Crystal record: Sc4RuCuAgGa (R-3m)

Sc4RuCuAgGa was modelled from Sc4RuCu2Ga (R-3m) by making a 2 + 2 superlattice of Cu and Ag (0001) planes ({111} on the underlying cubic axes).

Method
Structure relaxed by r2SCAN in the program VASP. Relaxed separately: PBEsol (Quantum ESPRESSO) and the machine-learned potential SevenNet-0.

Computing times, on virtual CPUs of a shared Intel Xeon server
Method | k-points | One run
r2SCAN (VASP) | 8×8×8 | not given
PBEsol (Quantum ESPRESSO) | 8×8×8 | 16 min on 16 CPUs
SevenNet-0 | n/a | under 1 s on 1 CPU
One run is the wall time to compute the 16-atom cell from scratch, at fixed geometry with those k-points, plus any analysis of its bands, orbitals and charges, which differs between methods.

The density of states is a broadened average over interpolated bands, and can be 20% or more from the value at the Fermi level itself. The k-mesh alone can make changes of about 3% in the density of states, so its trend here is hardly resolved.

Structure
data_Sc4RuCuAgGa
_symmetry_space_group_name_H-M 'R-3m'
_symmetry_Int_Tables_number 166
_cell_length_a 4.663
_cell_length_b 4.663
_cell_length_c 45.94
_cell_angle_alpha 90
_cell_angle_beta 90
_cell_angle_gamma 120
loop_
_atom_site_label
_atom_site_fract_x
_atom_site_fract_y
_atom_site_fract_z
Sc1 0 0 0.0581
Sc2 0 0 0.4377
Sc3 0 0 0.3147
Sc4 0 0 0.1858
Ag1 0 0 0.1235
Cu1 0 0 0.3749
Ga1 0 0 0.2513
Ru1 0 0 0
Ru2 0 0 0.5

Stability
At 0 K, SevenNet-0 finds no imaginary vibration in a supercell of 64 atoms.

Properties
Formation energy (eV/atom): r2SCAN gives −0.499, PBEsol gives −0.475, SevenNet-0 gives −0.497
Volume per atom (Å³): r2SCAN gives 18.03, PBEsol gives 17.45, SevenNet-0 gives 18.30
Bulk modulus (GPa): SevenNet-0 gives 92
Density of states within 0.4 eV of E_F (states/eV per atom): r2SCAN gives 0.57, PBEsol gives 0.62

It has no band gap in r2SCAN.